Relaxed structures: BaTiO3

One point defect at a time was put into strained BaTiO3: O vacancy (site 1 of 2); Ti vacancy; Ba vacancy. The perfect cell has 30 atoms. Its lattice was held, and the atoms relaxed.

BaTiO3 (Amm2), under -2.4% of biaxial strain in the (001) plane, relaxed in PBEsol (Quantum ESPRESSO):
{"group": "Amm2", "cell": {"a": 3.86, "b": 5.519, "c": 5.782}, "sites": [["Ba", "2a", 0, 0, 0.9969], ["O", "2a", 0, 0, 0.5145], ["O", "4e", 0.5, 0.2464, 0.2627], ["Ti", "2b", 0.5, 0, 0.4834]]}

BaTiO3 (Amm2), under -2.4% of biaxial strain in the (001) plane, relaxed in r2SCAN (VASP):
{"group": "Amm2", "cell": {"a": 3.86, "b": 5.519, "c": 5.82}, "sites": [["Ba", "2a", 0, 0, 0.9971], ["O", "2a", 0, 0, 0.514], ["O", "4e", 0.5, 0.2466, 0.2623], ["Ti", "2b", 0.5, 0, 0.4844]]}

A neutral O vacancy (site 1 of 2) in BaTiO3 (Amm2), under -2.4% of biaxial strain in the (001) plane, 30-atom cell, spin-polarized, relaxed in PBEsol (Quantum ESPRESSO):
29
Lattice="3.8596 0 5.7816 3.8596 0 -5.7816 0 8.2781 2.8908" pbc="T T T"
O 3.886 5.558 -2.961
Ba 3.859 2.76 -2.911
O 1.93 1.309 -1.467
O 5.789 1.38 -1.471
Ba 3.853 0.005 -0.032
Ti 1.93 2.763 -0.015
O 3.862 2.758 -0.024
Ti 5.789 2.762 -0.017
Ba 3.851 5.515 -0.008
O 3.834 8.236 0.022
O 1.93 1.387 1.441
O 5.789 1.376 1.401
O 5.789 4.134 1.423
O 1.93 4.198 1.418
O 5.789 6.898 1.423
Ti 5.789 0.102 2.739
O 3.833 5.558 2.821
Ti 1.93 0.006 2.893
Ba 3.86 2.76 2.871
Ti 5.789 5.519 2.854
Ti 1.93 5.423 3.008
O 1.93 4.136 4.331
O 5.789 4.129 4.296
O 1.93 6.896 4.279
O 5.789 6.895 4.342
Ba 3.866 0.005 5.749
O 3.858 2.758 5.758
Ba 3.868 5.515 5.774
O 3.885 8.236 5.804

A neutral Ti vacancy in BaTiO3 (Amm2), under -2.4% of biaxial strain in the (001) plane, 30-atom cell, spin-polarized, relaxed in PBEsol (Quantum ESPRESSO):
{"group": "C2/m", "cell": {"a": 11.563, "b": 7.719, "c": 8.768, "beta": 109.25}, "sites": [["Ba", "4e", 0.25, 0.25, 0], ["Ba", "8j", 0.0804, 0.2622, 0.3196], ["O", "2c", 0, 0, 0.5], ["O", "2d", 0, 0.5, 0.5], ["O", "4g", 0, 0.2389, 0], ["O", "4i", 0.0791, 0, 0.8302], ["O", "4i", 0.0981, 0.5, 0.8243], ["O", "4i", 0.1651, 0, 0.1695], ["O", "4i", 0.1872, 0.5, 0.1786], ["O", "4i", 0.2438, 0, 0.4982], ["O", "8j", 0.1639, 0.2509, 0.6575], ["Ti", "2a", 0, 0, 0], ["Ti", "4i", 0.1641, 0, 0.6602], ["Ti", "4i", 0.1664, 0.5, 0.6679]]}

A neutral Ba vacancy in BaTiO3 (Amm2), under -2.4% of biaxial strain in the (001) plane, 30-atom cell, spin-polarized, relaxed in PBEsol (Quantum ESPRESSO):
29
Lattice="3.8596 0 5.7816 3.8596 0 -5.7816 0 8.2781 2.8908" pbc="T T T"
O 3.86 5.504 -2.982
Ba 3.86 2.758 -2.916
O 1.955 1.384 -1.521
O 5.765 1.384 -1.521
O 3.86 2.734 -0.086
Ba 3.86 5.496 -0.02
O 3.86 8.277 0
Ti 1.898 2.664 0.085
Ti 5.821 2.664 0.085
Ti 1.922 8.277 0.11
Ti 5.798 8.277 0.11
O 1.93 4.096 1.334
O 5.789 4.096 1.334
O 1.946 1.396 1.414
O 5.773 1.396 1.414
O 1.956 6.894 1.37
O 5.763 6.894 1.37
O 3.86 0.002 2.796
O 3.86 5.543 2.809
Ba 3.86 2.785 2.916
Ba 3.86 8.277 2.914
Ti 1.896 5.613 2.978
Ti 5.823 5.613 2.978
O 1.927 4.182 4.225
O 5.792 4.182 4.225
O 1.944 6.883 4.307
O 5.775 6.883 4.307
O 3.86 2.778 5.691
Ba 3.86 5.517 5.81

A neutral Ba vacancy in BaTiO3 (Amm2), under -2.4% of biaxial strain in the (001) plane, 30-atom cell, spin-polarized, relaxed in r2SCAN (VASP):
29
Lattice="3.8596 0 5.8201 3.8596 0 -5.8201 0 8.2781 2.9101" pbc="T T T"
O 3.86 5.505 -3.004
Ba 3.86 2.757 -2.939
O 1.954 1.385 -1.528
O 5.765 1.385 -1.528
O 3.86 2.731 -0.087
Ba 3.86 -0.001 0.026
Ba 3.86 5.493 -0.024
O 3.86 8.276 0.012
Ti 1.896 2.657 0.079
Ti 5.823 2.657 0.079
Ti 1.919 8.277 0.105
Ti 5.8 8.277 0.105
O 1.929 4.094 1.342
O 5.79 4.094 1.342
O 1.946 1.394 1.429
O 5.773 1.394 1.429
O 1.956 6.893 1.383
O 5.764 6.893 1.383
O 3.86 0.003 2.821
O 3.86 5.545 2.826
Ba 3.86 2.789 2.936
Ti 1.895 5.619 2.992
Ti 5.824 5.619 2.992
O 1.926 4.185 4.252
O 5.793 4.185 4.252
O 1.946 6.885 4.341
O 5.773 6.885 4.341
O 3.86 2.778 5.726
Ba 3.86 5.516 5.85
